Relaxed structures: RbKNaSb

In RbKNaSb, every Sb atom was replaced by P, As or Bi. Each began in the structure of RbKNaSb, and the atoms and the lattice relaxed within its symmetry.

RbKNaSb (P63mc), relaxed in r2SCAN (VASP):
{"group": "P6_3mc", "cell": {"a": 5.668, "c": 11.396}, "sites": [["K", "2b", "1/3", "2/3", 0.3264], ["Na", "2a", 0, 0, 0.1704], ["Rb", "2b", "1/3", "2/3", 0.0001], ["Sb", "2b", "1/3", "2/3", 0.6668]]}

RbKNaSb (P63mc), relaxed in LDA (our DFT code):
{"group": "P6_3mc", "cell": {"a": 5.514, "c": 10.97}, "sites": [["K", "2b", "1/3", "2/3", 0.3277], ["Na", "2a", 0, 0, 0.1699], ["Rb", "2b", "1/3", "2/3", 0.0001], ["Sb", "2b", "1/3", "2/3", 0.6661]]}

RbKNaSb (P63mc), relaxed in rSCAN (GPAW):
{"group": "P6_3mc", "cell": {"a": 5.683, "c": 11.397}, "sites": [["K", "2b", "1/3", "2/3", 0.3266], ["Na", "2a", 0, 0, 0.1697], ["Rb", "2b", "1/3", "2/3", 0.0005], ["Sb", "2b", "1/3", "2/3", 0.667]]}

RbKNaP (P63mc), relaxed in LDA (our DFT code):
{"group": "P6_3mc", "cell": {"a": 5.121, "c": 10.369}, "sites": [["K", "2b", "1/3", "2/3", 0.3272], ["Na", "2a", 0, 0, 0.1692], ["P", "2b", "1/3", "2/3", 0.6671], ["Rb", "2b", "1/3", "2/3", 0.0002]]}

RbKNaP (P63mc), relaxed in rSCAN (GPAW):
{"group": "P6_3mc", "cell": {"a": 5.253, "c": 10.782}, "sites": [["K", "2b", "1/3", "2/3", 0.3248], ["Na", "2a", 0, 0, 0.1693], ["P", "2b", "1/3", "2/3", 0.6687], ["Rb", "2b", "1/3", "2/3", 0.0009]]}

RbKNaAs (P63mc), relaxed in LDA (our DFT code):
{"group": "P6_3mc", "cell": {"a": 5.236, "c": 10.538}, "sites": [["As", "2b", "1/3", "2/3", 0.6667], ["K", "2b", "1/3", "2/3", 0.3276], ["Na", "2a", 0, 0, 0.1694], ["Rb", "2b", "1/3", "2/3", 0]]}

RbKNaAs (P63mc), relaxed in rSCAN (GPAW):
{"group": "P6_3mc", "cell": {"a": 5.381, "c": 10.953}, "sites": [["As", "2b", "1/3", "2/3", 0.6681], ["K", "2b", "1/3", "2/3", 0.3256], ["Na", "2a", 0, 0, 0.1693], ["Rb", "2b", "1/3", "2/3", 0.0007]]}

RbKNaBi (P63mc), relaxed in PBEsol (GPAW):
{"group": "P6_3mc", "cell": {"a": 5.731, "c": 11.434}, "sites": [["Bi", "2b", "1/3", "2/3", 0.6661], ["K", "2b", "1/3", "2/3", 0.3277], ["Na", "2a", 0, 0, 0.1702], ["Rb", "2b", "1/3", "2/3", 0.9997]]}

RbKNaBi (P63mc), relaxed in LDA (our DFT code):
{"group": "P6_3mc", "cell": {"a": 5.611, "c": 11.149}, "sites": [["Bi", "2b", "1/3", "2/3", 0.6659], ["K", "2b", "1/3", "2/3", 0.328], ["Na", "2a", 0, 0, 0.17], ["Rb", "2b", "1/3", "2/3", 0.9998]]}

RbKNaBi (P63mc), relaxed in rSCAN (GPAW):
{"group": "P6_3mc", "cell": {"a": 5.794, "c": 11.592}, "sites": [["Bi", "2b", "1/3", "2/3", 0.6667], ["K", "2b", "1/3", "2/3", 0.3268], ["Na", "2a", 0, 0, 0.1699], ["Rb", "2b", "1/3", "2/3", 0.0004]]}

RbKNaAs (P63mc), held on the lattice of RbKNaSb, relaxed in r2SCAN (VASP):
{"group": "P6_3mc", "cell": {"a": 5.667, "c": 11.396}, "sites": [["As", "2b", "1/3", "2/3", 0.6693], ["K", "2b", "1/3", "2/3", 0.3212], ["Na", "2a", 0, 0, 0.1713], ["Rb", "2b", "1/3", "2/3", 0.0019]]}

RbKNaAs (P63mc), held on the lattice of RbKNaSb, relaxed in LDA (our DFT code):
{"group": "P6_3mc", "cell": {"a": 5.514, "c": 10.972}, "sites": [["As", "2b", "1/3", "2/3", 0.6675], ["K", "2b", "1/3", "2/3", 0.3248], ["Na", "2a", 0, 0, 0.1698], ["Rb", "2b", "1/3", "2/3", 0.0016]]}

RbKNaAs (P63mc), held on the lattice of RbKNaSb, relaxed in rSCAN (GPAW):
{"group": "P6_3mc", "cell": {"a": 5.683, "c": 11.398}, "sites": [["As", "2b", "1/3", "2/3", 0.6694], ["K", "2b", "1/3", "2/3", 0.3219], ["Na", "2a", 0, 0, 0.1702], ["Rb", "2b", "1/3", "2/3", 0.0022]]}
